Relaxed structures: ZnCd2SSe2

One point defect at a time was put into ZnCd2SSe2: Zn vacancy; Se-on-S antisite; S interstitial. The perfect cell has 30 atoms. Its lattice was held, and the atoms relaxed.

ZnCd2SSe2 (Cm), relaxed in PBE (VASP):
{"group": "Cm", "cell": {"a": 7.279, "b": 12.678, "c": 4.171, "beta": 124.96}, "sites": [["Cd", "4b", 0.4904, 0.3417, 0.9905], ["S", "2a", 0.2208, 0.5, 0.7206], ["Se", "4b", 0.2677, 0.158, 0.7678], ["Zn", "2a", 0.013, 0.5, 0.0128]]}

A neutral Zn vacancy in ZnCd2SSe2 (Cm), 30-atom cell, spin-polarized, relaxed in PBE (VASP):
29
Lattice="-6.2558 -6.3389 -2.9826 -6.2558 6.3389 -2.9826 8.3411 0 -5.9653" pbc="T T T"
Se -2.056 -2.011 -10.341
Se -2.056 2.011 -10.341
Zn -6.216 0 -8.903
Zn -2.107 0 -8.865
Zn 1.987 0 -8.788
S -8.257 0 -7.626
S -4.172 0 -7.624
S -0.079 0 -7.585
S 4 0 -7.647
Se 0.008 -4.335 -7.402
Se 0.008 4.335 -7.402
Cd -8.327 -2.096 -6.098
Cd 4.134 -1.958 -6.078
Cd 4.134 1.958 -6.078
Cd -8.327 2.096 -6.098
Cd -4.113 -2.015 -5.979
Cd -0.084 -2.045 -5.975
Cd -4.113 2.015 -5.979
Cd -0.084 2.045 -5.975
Se -6.277 -1.986 -4.378
Se 2.081 -2.007 -4.361
Se -6.277 1.986 -4.378
Se 2.081 2.007 -4.361
Se -2.096 -1.86 -4.286
Se -2.096 1.86 -4.286
Cd -6.212 -4.353 -3.104
Cd -6.212 4.353 -3.104
Zn 2.163 0 -2.842
S 0.171 0 -1.663

A neutral Se-on-S antisite in ZnCd2SSe2 (Cm), 30-atom cell, relaxed in PBE (VASP):
30
Lattice="-6.2558 -6.3389 -2.9826 -6.2558 6.3389 -2.9826 8.3411 0 -5.9653" pbc="T T T"
Se -2.065 -2.003 -10.321
Se -2.065 2.003 -10.321
Zn -6.232 0 -8.864
Zn -2.085 0 -8.863
Zn 2.063 0 -8.873
S -8.305 0 -7.627
S -4.162 0 -7.628
S -0.008 0 -7.627
S 4.133 0 -7.625
Se -0.006 -4.327 -7.325
Se -0.006 4.327 -7.325
Cd -8.34 -2.01 -6.025
Cd -4.182 -2.02 -6.038
Cd -0.009 -1.995 -6.013
Cd 4.193 -2.012 -6.025
Cd -8.34 2.01 -6.025
Cd -4.182 2.02 -6.038
Cd -0.009 1.995 -6.013
Cd 4.193 2.012 -6.025
Se -6.257 -1.99 -4.373
Se -2.108 -2.012 -4.383
Se 2.098 -2.004 -4.393
Se -6.257 1.99 -4.373
Se -2.108 2.012 -4.383
Se 2.098 2.004 -4.393
Cd -6.254 -4.276 -2.989
Cd -6.254 4.276 -2.989
Zn -2.19 0 -2.949
Zn 2.181 0 -2.948
Se -0.004 0 -1.674

A neutral S interstitial in ZnCd2SSe2 (Cm), 30-atom cell, relaxed in PBE (VASP):
31
Lattice="-6.2558 -6.3389 -2.9826 -6.2558 6.3389 -2.9826 8.3411 0 -5.9653" pbc="T T T"
Se -2.031 1.868 -10.454
Se -2.004 -1.961 -10.423
Zn 1.723 0.2 -8.967
Zn -6.189 0.005 -8.905
Zn -2.183 -0.033 -8.921
Cd -1.799 3.986 -8.885
S -8.223 -0.011 -7.69
S -4.172 0.044 -7.638
S -0.201 0.042 -7.63
Se 0.111 -4.397 -7.483
Se 0.227 4.284 -7.275
S 3.276 0.31 -7.23
Cd 0.253 -2.06 -6.212
Cd -8.327 2.07 -6.186
Cd -8.212 -1.985 -6.048
Cd -4.128 2.056 -6.049
Cd -4.092 -1.87 -5.931
Cd 0.056 1.974 -5.948
Cd 4.159 2.282 -5.877
Se -1.83 -2.007 -4.574
Se 2.255 -2.013 -4.456
Se -6.286 2.093 -4.508
Se -2.063 2.019 -4.358
Se -6.212 -1.865 -4.341
Se 2.085 2.113 -4.243
Cd -6.158 -4.261 -3.172
Zn -1.663 -0.014 -3.052
Cd -6.171 4.355 -3.119
Zn 2.284 -0.004 -2.995
S -3.562 -0.899 -2.043
S 0.264 0.018 -1.723
